Relaxed structures: Y2Co17

In Y2Co17, one Co atom in 34 (14-fold site) was replaced by Ru, Pd or Ir. All runs used one cell of 38 atoms, in which the atoms and the lattice relaxed.

Y2Co17 (R-3m), spin-polarized, relaxed in r2SCAN:
{"group": "R-3m", "cell": {"a": 8.265, "c": 12.099}, "sites": [["Co", "6c", 0, 0, 0.0944], ["Co", "9d", 0, 0.5, 0.5], ["Co", "18f", 0, 0.2901, 0], ["Co", "18h", 0.0027, 0.5013, 0.8444], ["Y", "6c", 0, 0, 0.3439]]}

Y2Co17 (R-3m), spin-polarized, relaxed in PBEsol:
{"group": "R-3m", "cell": {"a": 8.18, "c": 11.913}, "sites": [["Co", "6c", 0, 0, 0.0965], ["Co", "9d", 0, 0.5, 0.5], ["Co", "18f", 0, 0.2887, 0], ["Co", "18h", 0.0031, 0.5015, 0.8473], ["Y", "6c", 0, 0, 0.3444]]}

Ru substituting for Co (14-fold site) in Y2Co17 (R-3m), 1 in 34, spin-polarized, relaxed in r2SCAN:
{"group": "R3m", "cell": {"a": 8.285, "c": 24.273}, "sites": [["Co", "3a", 0, 0, 0.453], ["Co", "3a", 0, 0, 0.5474], ["Co", "3a", 0, 0, 0.9506], ["Co", "9b", 0.0013, 0.5006, 0.4228], ["Co", "9b", 0.002, 0.501, 0.0787], ["Co", "9b", 0.0028, 0.5014, 0.5773], ["Co", "9b", 0.1668, 0.3336, 0.5833], ["Co", "9b", 0.1683, 0.3366, 0.2555], ["Co", "9b", 0.169, 0.3381, 0.0833], ["Co", "18c", 0.0002, 0.2891, 0.5001], ["Co", "18c", 0.0003, 0.2935, 0.9993], ["Ru", "3a", 0, 0, 0.0486], ["Y", "3a", 0, 0, 0.1724], ["Y", "3a", 0, 0, 0.328], ["Y", "3a", 0, 0, 0.6721], ["Y", "3a", 0, 0, 0.8281]]}

Ru substituting for Co (14-fold site) in Y2Co17 (R-3m), 1 in 34, spin-polarized, relaxed in PBEsol:
{"group": "R3m", "cell": {"a": 8.197, "c": 23.888}, "sites": [["Co", "3a", 0, 0, 0.0498], ["Co", "3a", 0, 0, 0.4517], ["Co", "3a", 0, 0, 0.548], ["Co", "9b", 0.0031, 0.5016, 0.0768], ["Co", "9b", 0.004, 0.502, 0.2499], ["Co", "9b", 0.1668, 0.3337, 0.0833], ["Co", "9b", 0.167, 0.3339, 0.9092], ["Co", "9b", 0.1681, 0.3361, 0.257], ["Co", "9b", 0.1683, 0.3365, 0.757], ["Co", "18c", 0.0422, 0.3754, 0.6671], ["Co", "18c", 0.0452, 0.3781, 0.1667], ["Ru", "3a", 0, 0, 0.9501], ["Y", "3a", 0, 0, 0.1722], ["Y", "3a", 0, 0, 0.3277], ["Y", "3a", 0, 0, 0.672], ["Y", "3a", 0, 0, 0.8267]]}

Pd substituting for Co (14-fold site) in Y2Co17 (R-3m), 1 in 34, spin-polarized, relaxed in r2SCAN:
{"group": "R3m", "cell": {"a": 8.309, "c": 24.24}, "sites": [["Co", "3a", 0, 0, 0.0546], ["Co", "3a", 0, 0, 0.4524], ["Co", "3a", 0, 0, 0.5465], ["Co", "9b", 0.0004, 0.5002, 0.7495], ["Co", "9b", 0.0042, 0.5021, 0.0797], ["Co", "9b", 0.006, 0.503, 0.2498], ["Co", "9b", 0.1674, 0.3348, 0.9111], ["Co", "9b", 0.168, 0.336, 0.2541], ["Co", "9b", 0.1682, 0.3364, 0.7551], ["Co", "18c", 0.0002, 0.2904, 0.4996], ["Co", "18c", 0.0347, 0.368, 0.6663], ["Pd", "3a", 0, 0, 0.9527], ["Y", "3a", 0, 0, 0.1704], ["Y", "3a", 0, 0, 0.3274], ["Y", "3a", 0, 0, 0.6718], ["Y", "3a", 0, 0, 0.8309]]}

Pd substituting for Co (14-fold site) in Y2Co17 (R-3m), 1 in 34, spin-polarized, relaxed in PBEsol:
{"group": "R3m", "cell": {"a": 8.214, "c": 23.848}, "sites": [["Co", "3a", 0, 0, 0.0528], ["Co", "3a", 0, 0, 0.4515], ["Co", "3a", 0, 0, 0.5479], ["Co", "9b", 0.0032, 0.5016, 0.0763], ["Co", "9b", 0.0094, 0.5047, 0.2501], ["Co", "9b", 0.1671, 0.3342, 0.2565], ["Co", "9b", 0.1671, 0.3343, 0.0833], ["Co", "9b", 0.1683, 0.3365, 0.7572], ["Co", "9b", 0.1683, 0.3366, 0.9095], ["Co", "18c", 0, 0.2887, 0.4998], ["Co", "18c", 0.043, 0.3761, 0.6669], ["Pd", "3a", 0, 0, 0.9489], ["Y", "3a", 0, 0, 0.1717], ["Y", "3a", 0, 0, 0.3278], ["Y", "3a", 0, 0, 0.6723], ["Y", "3a", 0, 0, 0.8274]]}

Ir substituting for Co (14-fold site) in Y2Co17 (R-3m), 1 in 34, spin-polarized, relaxed in r2SCAN:
{"group": "R3m", "cell": {"a": 8.283, "c": 24.305}, "sites": [["Co", "3a", 0, 0, 0.05], ["Co", "3a", 0, 0, 0.4525], ["Co", "3a", 0, 0, 0.547], ["Co", "9b", 0.0019, 0.5009, 0.75], ["Co", "9b", 0.0027, 0.5014, 0.25], ["Co", "9b", 0.0036, 0.5018, 0.0788], ["Co", "9b", 0.167, 0.3339, 0.9103], ["Co", "9b", 0.1677, 0.3354, 0.2539], ["Co", "9b", 0.1681, 0.3362, 0.7558], ["Co", "18c", 0.0001, 0.2882, 0.4998], ["Co", "18c", 0.0356, 0.3686, 0.6672], ["Ir", "3a", 0, 0, 0.952], ["Y", "3a", 0, 0, 0.1721], ["Y", "3a", 0, 0, 0.3277], ["Y", "3a", 0, 0, 0.6716], ["Y", "3a", 0, 0, 0.8286]]}

Ir substituting for Co (14-fold site) in Y2Co17 (R-3m), 1 in 34, spin-polarized, relaxed in PBEsol:
{"group": "R3m", "cell": {"a": 8.201, "c": 23.899}, "sites": [["Co", "3a", 0, 0, 0.452], ["Co", "3a", 0, 0, 0.5484], ["Co", "3a", 0, 0, 0.9492], ["Co", "9b", 0.0004, 0.5002, 0.4242], ["Co", "9b", 0.0007, 0.5003, 0.2499], ["Co", "9b", 0.0021, 0.5011, 0.0765], ["Co", "9b", 0.0033, 0.5016, 0.5762], ["Co", "9b", 0.1682, 0.3365, 0.2568], ["Co", "9b", 0.1693, 0.3387, 0.0835], ["Co", "18c", 0.0002, 0.2911, 0.9996], ["Co", "18c", 0.0003, 0.2885, 0.5001], ["Ir", "3a", 0, 0, 0.05], ["Y", "3a", 0, 0, 0.1731], ["Y", "3a", 0, 0, 0.328], ["Y", "3a", 0, 0, 0.6723], ["Y", "3a", 0, 0, 0.8276]]}
